Crystal record: Pb7Si (P-43m)

This crystal was modelled from Ge7Si (P-43m; itself made from Ge by substitution) by replacing Ge by Pb.

We optimised the atoms and lattice with plane-wave r2SCAN in VASP, keeping the symmetry. For comparison we relaxed it with PBEsol (Quantum ESPRESSO) and the machine-learned potential PET-OMat-S.

Computing times, on virtual CPUs of a shared Intel Xeon server
Method | k-points | One run
r2SCAN (VASP) | 6×6×6 | not given
r2SCAN (GPAW) | 6×6×6 | 7.9 min on 8 CPUs
PBEsol (Quantum ESPRESSO) | 6×6×6 | not given
MGGAC (VASP) | 6×6×6 | not given
rSCAN (VASP) | 6×6×6 | not given
HSEsol (VASP) | 4×4×4 | not given
HSE06 (VASP) | 6×6×6 | not given
PET-OMat-S | n/a | under 1 s on 1 CPU
One run is the wall time to compute the 8-atom cell from scratch, at fixed geometry with those k-points, plus any analysis of its bands, orbitals and charges, which differs between methods. HSE06 (VASP) takes its exact exchange from every second k-point along each axis.

A machine-learned potential finds that this structure, once disturbed, distorts and gains at least 176 meV per atom. The density of states is a broadened average over interpolated bands, and can be 20% or more from the value at the Fermi level itself.

The crystal is cubic (P-43m). Its primitive cell in POSCAR format:
Pb7Si
1.0
6.7657 0 0
0 6.7657 0
0 0 6.7657
Si Pb
1 7
Direct
0 0 0
0.2345 0.2345 0.7655
0.5 0.5 0
0.7655 0.2345 0.2345
0 0.5 0.5
0.2345 0.7655 0.2345
0.5 0 0.5
0.7655 0.7655 0.7655

At 0 K, PBEsol finds a vibration that is very soft or unstable. In r2SCAN it is unstable against its elements.

Formation energy (eV/atom): r2SCAN gives 0.252, PBEsol gives 0.370, PET-OMat-S gives 0.341
Volume per atom (Å³): r2SCAN gives 38.71, PBEsol gives 37.96, PET-OMat-S gives 40.03
Density of states at E_F (states/eV per atom): r2SCAN gives 0.24, PBEsol gives 0.27
Highest phonon at Γ (cm⁻¹): PBEsol gives 253, PET-OMat-S gives 246

It has no band gap in r2SCAN, and the states at the Fermi level are mainly Pb p. It has none in HSE06 either.